Relaxed structures: Ga4Te2SeS

The amount of Ge in a sheet of Ga4Te2SeS was varied, by putting it in place of one Ga atom (next to 1 Ga, 1 S and 2 Te) in cells of 32, 16 and 8 atoms. In each cell the atoms and the in-plane lattice relaxed.

A sheet of Ga4Te2SeS, relaxed in PBEsol (GPAW):
8
Lattice="3.8722 0 0 0 6.6567 0 0 0 18.2012" pbc="T T F"
Te 0 4.363 6.526
Se 1.936 1.047 6.797
Ga 1.936 3.245 7.91
Ga 0 6.613 7.914
Ga 0 6.511 10.35
Ga 1.936 3.323 10.351
S 0 4.364 11.332
Te 1.936 1.028 11.706

Ge substituting for Ga (next to 1 Ga, 1 S and 2 Te) in a sheet of Ga4Te2SeS, 6.25% Ge, relaxed in PBEsol (GPAW):
32
Lattice="7.7709 6.695 0 -7.7709 6.695 0 0 0 18.2012" pbc="T T F"
Te -3.883 4.385 6.526
Te 3.883 4.385 6.526
Te 0 11.096 6.536
Te 0 4.356 6.597
Se -5.832 7.743 6.779
Se 5.832 7.743 6.779
Se -1.969 7.758 6.801
Se 1.969 7.758 6.801
Ga 0 6.682 7.831
Ga -1.978 3.229 7.93
Ga 1.978 3.229 7.93
Ga -3.909 6.646 7.907
Ga 3.909 6.646 7.907
Ga -1.94 9.969 7.909
Ga 1.94 9.969 7.909
Ga 0 13.365 7.92
Ga -3.906 6.524 10.348
Ga 3.906 6.524 10.348
Ga -1.927 10.084 10.346
Ga 1.927 10.084 10.346
Ga -1.994 3.318 10.366
Ga 1.994 3.318 10.366
Ge 0 6.535 10.352
Ga 0 13.26 10.37
S -3.9 4.377 11.348
S 0 4.371 11.271
S 3.9 4.377 11.348
S 0 11.095 11.335
Te -5.811 7.733 11.73
Te 5.811 7.733 11.73
Te -1.942 7.755 11.673
Te 1.942 7.755 11.673

Ge substituting for Ga (next to 1 Ga, 1 S and 2 Te) in a sheet of Ga4Te2SeS, 12.5% Ge, relaxed in PBEsol (GPAW):
16
Lattice="-3.8786 6.7093 0 -3.8786 -6.7093 0 0 0 18.2012" pbc="T T F"
Te -3.879 -2.305 6.541
Te -3.879 4.396 6.533
Se -5.836 1.063 6.766
Se -1.921 1.063 6.766
Ga -3.879 -0.012 7.895
Ga -5.82 3.255 7.898
Ga -1.937 3.255 7.898
Ga -3.879 6.676 7.886
Ga -5.798 3.342 10.335
Ga -1.959 3.342 10.335
Ga -3.879 6.547 10.324
Ge -3.879 -0.164 10.462
S -3.879 -2.393 11.338
S -3.879 4.401 11.315
Te -5.891 1.084 11.739
Te -1.866 1.084 11.739

Ge substituting for Ga (next to 1 Ga, 1 S and 2 Te) in a sheet of Ga4Te2SeS, 25% Ge, relaxed in PBEsol (GPAW):
8
Lattice="3.8423 0 0 0 6.8382 0 0 0 18.2012" pbc="T T F"
Te 0 4.532 6.546
Se 1.921 1.109 6.746
Ga 0 0.015 7.906
Ga 1.921 3.316 7.859
Ga 1.921 3.358 10.285
Ge 0 6.622 10.464
S 0 4.356 11.314
Te 1.921 1.18 11.765
